Relaxed structures: InGa2P2As

Hydrostatic pressure was applied to InGa2P2As. The atoms and the lattice relaxed at each pressure.

InGa2P2As (I-4m2), relaxed in r2SCAN (VASP):
{"group": "I-4m2", "cell": {"a": 4.002, "c": 17.097}, "sites": [["As", "2c", 0, 0.5, 0.25], ["Ga", "4e", 0, 0, 0.1672], ["In", "2b", 0, 0, 0.5], ["P", "4f", 0, 0.5, 0.5908]]}

InGa2P2As (I-4m2), at 0.5 GPa, relaxed in r2SCAN (VASP):
{"group": "I-4m2", "cell": {"a": 3.993, "c": 17.063}, "sites": [["As", "2c", 0, 0.5, 0.25], ["Ga", "4e", 0, 0, 0.1672], ["In", "2b", 0, 0, 0.5], ["P", "4f", 0, 0.5, 0.5908]]}

InGa2P2As (I-4m2), at 0.5 GPa, relaxed in PBEsol (VASP):
{"group": "I-4m2", "cell": {"a": 3.984, "c": 17.005}, "sites": [["As", "2c", 0, 0.5, 0.25], ["Ga", "4e", 0, 0, 0.1669], ["In", "2b", 0, 0, 0.5], ["P", "4f", 0, 0.5, 0.5906]]}

InGa2P2As (I-4m2), at 1 GPa, relaxed in r2SCAN (VASP):
{"group": "I-4m2", "cell": {"a": 3.985, "c": 17.028}, "sites": [["As", "2c", 0, 0.5, 0.25], ["Ga", "4e", 0, 0, 0.1672], ["In", "2b", 0, 0, 0.5], ["P", "4f", 0, 0.5, 0.5908]]}

InGa2P2As (I-4m2), at 1 GPa, relaxed in PBEsol (VASP):
{"group": "I-4m2", "cell": {"a": 3.975, "c": 16.969}, "sites": [["As", "2c", 0, 0.5, 0.25], ["Ga", "4e", 0, 0, 0.1669], ["In", "2b", 0, 0, 0.5], ["P", "4f", 0, 0.5, 0.5907]]}

InGa2P2As (I-4m2), at 1.5 GPa, relaxed in r2SCAN (VASP):
{"group": "I-4m2", "cell": {"a": 3.977, "c": 16.995}, "sites": [["As", "2c", 0, 0.5, 0.25], ["Ga", "4e", 0, 0, 0.1672], ["In", "2b", 0, 0, 0.5], ["P", "4f", 0, 0.5, 0.5909]]}

InGa2P2As (I-4m2), at 1.5 GPa, relaxed in PBEsol (VASP):
{"group": "I-4m2", "cell": {"a": 3.967, "c": 16.934}, "sites": [["As", "2c", 0, 0.5, 0.25], ["Ga", "4e", 0, 0, 0.1669], ["In", "2b", 0, 0, 0.5], ["P", "4f", 0, 0.5, 0.5907]]}

InGa2P2As (I-4m2), at 2 GPa, relaxed in r2SCAN (VASP):
{"group": "I-4m2", "cell": {"a": 3.968, "c": 16.962}, "sites": [["As", "2c", 0, 0.5, 0.25], ["Ga", "4e", 0, 0, 0.1672], ["In", "2b", 0, 0, 0.5], ["P", "4f", 0, 0.5, 0.5909]]}

InGa2P2As (I-4m2), at 2 GPa, relaxed in PBEsol (VASP):
{"group": "I-4m2", "cell": {"a": 3.958, "c": 16.9}, "sites": [["As", "2c", 0, 0.5, 0.25], ["Ga", "4e", 0, 0, 0.1669], ["In", "2b", 0, 0, 0.5], ["P", "4f", 0, 0.5, 0.5907]]}
